Relaxed structures: TaMoSe3Te

Sheets with different numbers of (100) layers were taken from layered TaMoSe3Te, stacked as in the bulk. Indices refer to the conventional cell of the ordered crystal (Cm). Each sheet stands free in vacuum, and its atoms and in-plane lattice relaxed.

TaMoSe3Te (Cm), relaxed in rVV10:
{"group": "Cm", "cell": {"a": 13.501, "b": 3.492, "c": 12.031, "beta": 94.47}, "sites": [["Mo", "2a", 0.0008, 0, 0.6665], ["Mo", "2a", 0.4972, 0, 0.919], ["Se", "2a", 0.1168, 0, 0.8473], ["Se", "2a", 0.1242, 0, 0.3397], ["Se", "2a", 0.1273, 0.5, 0.0907], ["Se", "2a", 0.3721, 0, 0.0726], ["Se", "2a", 0.3778, 0, 0.5734], ["Se", "2a", 0.3786, 0.5, 0.3206], ["Ta", "2a", 0.0007, 0, 0.158], ["Ta", "2a", 0.0018, 0.5, 0.4238], ["Te", "2a", 0.1457, 0.5, 0.6009], ["Te", "2a", 0.359, 0.5, 0.8211]]}

TaMoSe3Te (Cm), relaxed in r2SCAN+rVV10:
{"group": "Cm", "cell": {"a": 13.503, "b": 3.44, "c": 11.861, "beta": 94.8}, "sites": [["Mo", "2a", 0.0008, 0, 0.6664], ["Mo", "2a", 0.4975, 0, 0.9187], ["Se", "2a", 0.1152, 0, 0.8477], ["Se", "2a", 0.1215, 0, 0.3406], ["Se", "2a", 0.125, 0.5, 0.0914], ["Se", "2a", 0.3745, 0, 0.0712], ["Se", "2a", 0.3793, 0, 0.5731], ["Se", "2a", 0.3811, 0.5, 0.3196], ["Ta", "2a", 0.0006, 0, 0.1576], ["Ta", "2a", 0.0015, 0.5, 0.4251], ["Te", "2a", 0.1436, 0.5, 0.6022], ["Te", "2a", 0.3615, 0.5, 0.82]]}

A sheet of TaMoSe3Te (Cm), 1 layer, relaxed in r2SCAN+D3(BJ):
12
Lattice="11.8464 0 0 0 3.4362 0 0 0 16.8589" pbc="T T F"
Te 2.006 0 6.508
Se 10.862 1.718 6.705
Se 7.907 0 6.824
Se 4.921 1.718 6.767
Mo 0.976 1.718 8.341
Mo 3.96 0 8.408
Ta 9.979 0 8.399
Ta 6.783 1.718 8.448
Se 1.939 0 9.943
Se 7.952 0 10.042
Se 10.922 1.718 10.056
Te 4.842 1.718 10.364

A sheet of TaMoSe3Te (Cm), 1 layer, relaxed in rVV10:
12
Lattice="12.0023 0 0 0 3.4801 0 0 0 16.8589" pbc="T T F"
Te 2.031 0 6.473
Se 4.986 1.74 6.732
Se 11.004 1.74 6.674
Se 8.008 0 6.794
Mo 0.991 1.74 8.341
Mo 4.017 0 8.406
Ta 10.107 0 8.4
Ta 6.873 1.74 8.448
Se 1.967 0 9.974
Se 8.054 0 10.072
Se 11.066 1.74 10.09
Te 4.908 1.74 10.4

A sheet of TaMoSe3Te (Cm), 1 layer, relaxed in r2SCAN+rVV10:
12
Lattice="11.8424 0 0 0 3.4337 0 0 0 16.8589" pbc="T T F"
Te 2.005 0 6.509
Se 10.859 1.717 6.705
Se 7.904 0 6.824
Se 4.919 1.717 6.765
Mo 0.977 1.717 8.342
Mo 3.96 0 8.408
Ta 9.976 0 8.399
Ta 6.779 1.717 8.447
Se 1.94 0 9.944
Se 7.949 0 10.041
Se 10.919 1.717 10.057
Te 4.841 1.717 10.364

A sheet of TaMoSe3Te (Cm), 2 layers, relaxed in r2SCAN+D3(BJ):
24
Lattice="11.8466 0 0 0 3.4358 0 0 0 23.5861" pbc="T T F"
Te 1.998 0 6.525
Se 10.861 1.718 6.726
Se 7.922 0 6.827
Se 4.924 1.718 6.772
Mo 3.962 0 8.418
Ta 9.983 0 8.426
Mo 0.972 1.718 8.362
Ta 6.799 1.718 8.444
Se 1.94 0 9.946
Se 7.951 0 10.052
Se 10.92 1.718 10.087
Te 4.867 1.718 10.349
Te 2.504 1.718 13.244
Se 11.382 0 13.415
Se 5.438 0 13.498
Se 8.43 1.718 13.525
Mo 1.486 0 15.069
Mo 4.47 1.718 15.127
Ta 10.497 1.718 15.106
Ta 7.313 0 15.152
Se 2.452 1.718 16.67
Se 11.428 0 16.775
Se 8.471 1.718 16.75
Te 5.367 0 17.073

A sheet of TaMoSe3Te (Cm), 2 layers, relaxed in rVV10:
24
Lattice="12.0151 0 0 0 3.485 0 0 0 23.5861" pbc="T T F"
Te 2.009 0 6.474
Se 4.983 1.742 6.722
Se 10.998 1.742 6.679
Se 8.02 0 6.774
Mo 0.971 1.742 8.347
Mo 4.006 0 8.398
Ta 10.106 0 8.412
Ta 6.894 1.742 8.423
Se 1.954 0 9.957
Se 8.048 0 10.069
Se 11.059 1.742 10.106
Te 4.932 1.742 10.359
Te 2.548 1.742 13.23
Se 11.553 0 13.4
Se 5.533 0 13.486
Se 8.561 1.742 13.508
Mo 1.519 0 15.088
Mo 4.549 1.742 15.143
Ta 10.657 1.742 15.124
Ta 7.437 0 15.169
Se 2.501 1.742 16.72
Se 11.602 0 16.827
Se 8.604 1.742 16.799
Te 5.46 0 17.124

A sheet of TaMoSe3Te (Cm), 2 layers, relaxed in r2SCAN+rVV10:
24
Lattice="11.8511 0 0 0 3.4371 0 0 0 23.5861" pbc="T T F"
Te 1.999 0 6.505
Se 10.866 1.719 6.705
Se 7.924 0 6.807
Se 4.925 1.719 6.751
Mo 0.972 1.719 8.341
Mo 3.965 0 8.398
Ta 9.987 0 8.404
Ta 6.8 1.719 8.424
Se 1.941 0 9.928
Se 7.954 0 10.032
Se 10.924 1.719 10.067
Te 4.869 1.719 10.333
Te 2.505 1.719 13.262
Se 11.386 0 13.435
Se 5.441 0 13.515
Se 8.433 1.719 13.544
Mo 1.487 0 15.09
Mo 4.473 1.719 15.146
Ta 10.5 1.719 15.127
Ta 7.315 0 15.173
Se 2.455 1.719 16.691
Se 11.433 0 16.796
Se 8.474 1.719 16.771
Te 5.368 0 17.093
